Relaxed structures: TaNi4Al5

Films of TaNi4Al5 were cut with (110) or (101) faces. Each has the bulk's composition, and bare surfaces. Indices refer to the conventional cell of the ordered crystal (P4/mmm). The in-plane lattice was held at the bulk's, and all atoms relaxed.

The (101) surface of TaNi4Al5 (P4/mmm), 11.2 Å film, relaxed in r2SCAN:
40
Lattice="15.8267 0 0 0 2.8526 0 0 0 23.6784" pbc="T T F"
Ni 9.289 0 6.623
Al 1.558 1.426 6.641
Ni 11.873 0 7.077
Al 4.564 1.426 7.157
Al 7.548 1.426 7.478
Ta 15.325 0 7.712
Ni 2.861 0 8.131
Al 10.31 1.426 8.188
Ni 5.858 0 8.622
Al 13.06 1.426 8.59
Ni 8.575 0 9.329
Al 1.234 1.426 9.4
Ni 11.428 0 9.891
Al 4.101 1.426 9.859
Ta 14.784 0 10.423
Al 6.888 1.426 10.39
Ni 2.435 0 11.042
Al 9.72 1.426 10.972
Al 12.546 1.426 11.516
Ni 5.247 0 11.586
Ni 8.029 0 12.092
Al 0.731 1.426 12.163
Ni 10.842 0 12.636
Al 3.557 1.426 12.707
Ta 14.32 0 13.255
Al 6.389 1.426 13.288
Ni 1.849 0 13.787
Al 9.176 1.426 13.819
Ni 4.702 0 14.349
Al 12.043 1.426 14.278
Ni 7.419 0 15.056
Al 0.217 1.426 15.089
Ni 10.416 0 15.548
Al 2.967 1.426 15.491
Ta 13.779 0 15.966
Al 5.729 1.426 16.2
Al 8.713 1.426 16.521
Ni 1.403 0 16.602
Al 11.719 1.426 17.037
Ni 3.988 0 17.056

The (101) surface of TaNi4Al5 (P4/mmm), 11.2 Å film, relaxed in PBEsol:
40
Lattice="15.8488 0 0 0 2.8451 0 0 0 23.6784" pbc="T T F"
Ni 9.303 0 6.631
Al 1.555 1.423 6.656
Ni 11.882 0 7.091
Al 4.563 1.423 7.149
Al 7.551 1.423 7.469
Ta 15.345 0 7.736
Ni 2.864 0 8.158
Al 10.319 1.423 8.198
Ni 5.86 0 8.625
Al 13.082 1.423 8.597
Ni 8.573 0 9.329
Al 1.225 1.423 9.415
Ni 11.444 0 9.898
Al 4.108 1.423 9.865
Ta 14.802 0 10.434
Al 6.891 1.423 10.39
Ni 2.443 0 11.048
Al 9.729 1.423 10.967
Al 12.569 1.423 11.517
Ni 5.256 0 11.592
Ni 8.039 0 12.086
Al 0.726 1.423 12.161
Ni 10.852 0 12.63
Al 3.566 1.423 12.711
Ta 14.343 0 13.245
Al 6.404 1.423 13.289
Ni 1.851 0 13.78
Al 9.187 1.423 13.813
Ni 4.722 0 14.349
Al 12.07 1.423 14.264
Ni 7.436 0 15.053
Al 0.213 1.423 15.082
Ni 10.431 0 15.52
Al 2.976 1.423 15.48
Ta 13.799 0 15.942
Al 5.745 1.423 16.21
Al 8.733 1.423 16.529
Ni 1.413 0 16.588
Ni 3.993 0 17.047
Al 11.741 1.423 17.022
